Relaxed structures: Sn4S5Se2Te

One point defect at a time was put into Sn4S5Se2Te: S vacancy (site 3 of 4); S vacancy (site 4 of 4). The perfect cell has 24 atoms. Its lattice was held, and the atoms relaxed.

A neutral S vacancy (site 3 of 4) in Sn4S5Se2Te (Cm), 24-atom cell, relaxed in PBE:
23
Lattice="0 -7.677 0 -2.2398 3.8385 -6.3734 13.0999 0 0.1195" pbc="T T T"
Se -1.1 -1.95 -5.694
Se -1.1 1.95 -5.694
S 2.076 0 -5.491
S 2.163 -3.838 -5.375
Se 5.539 -1.862 -5.376
S 8.567 0 -5.355
Se 5.539 1.862 -5.376
Sn 10.81 0 -4.073
Sn 1.045 -1.895 -3.989
Sn 1.045 1.895 -3.989
Sn 4.355 -3.838 -3.937
Sn 7.507 -1.74 -3.647
Sn 7.507 1.74 -3.647
S 9.792 -5.703 -2.701
S 9.792 -1.974 -2.701
S -0.108 0 -2.62
S 6.601 -3.838 -2.455
S 3.229 -5.647 -2.444
S 3.229 -2.03 -2.444
Te -0.297 -3.838 -2.284
Te 6.436 0 -1.71
Sn 2.247 -3.838 -0.832
Sn 9.237 0 -0.642

A neutral S vacancy (site 4 of 4) in Sn4S5Se2Te (Cm), 24-atom cell, spin-polarized, relaxed in PBE:
23
Lattice="0 -7.677 0 -2.2398 3.8385 -6.3734 13.0999 0 0.1195" pbc="T T T"
S 2.01 -3.836 -5.587
Se -1.209 -1.881 -5.606
Se 5.417 -1.917 -5.594
S 2.038 0.002 -5.596
Se -1.138 1.963 -5.579
Se 5.464 1.875 -5.31
S 8.623 -3.733 -5.228
S 8.693 0.334 -5.14
Sn 4.08 -3.827 -4.237
Sn 1.006 -1.892 -4.058
Sn 7.758 -1.711 -4.073
Sn 1.057 1.866 -4.014
Sn 10.933 0.06 -3.762
Sn 7.594 2.073 -3.374
S 3.219 -2.061 -2.579
S 3.233 -5.598 -2.523
S 0.106 -0.028 -2.54
S 9.878 -1.848 -2.377
Te -0.312 -3.851 -2.347
S 10.049 -5.98 -2.044
Te 6.281 -0.537 -2.033
Sn 2.173 -3.822 -0.837
Sn 8.878 -0.141 -0.632
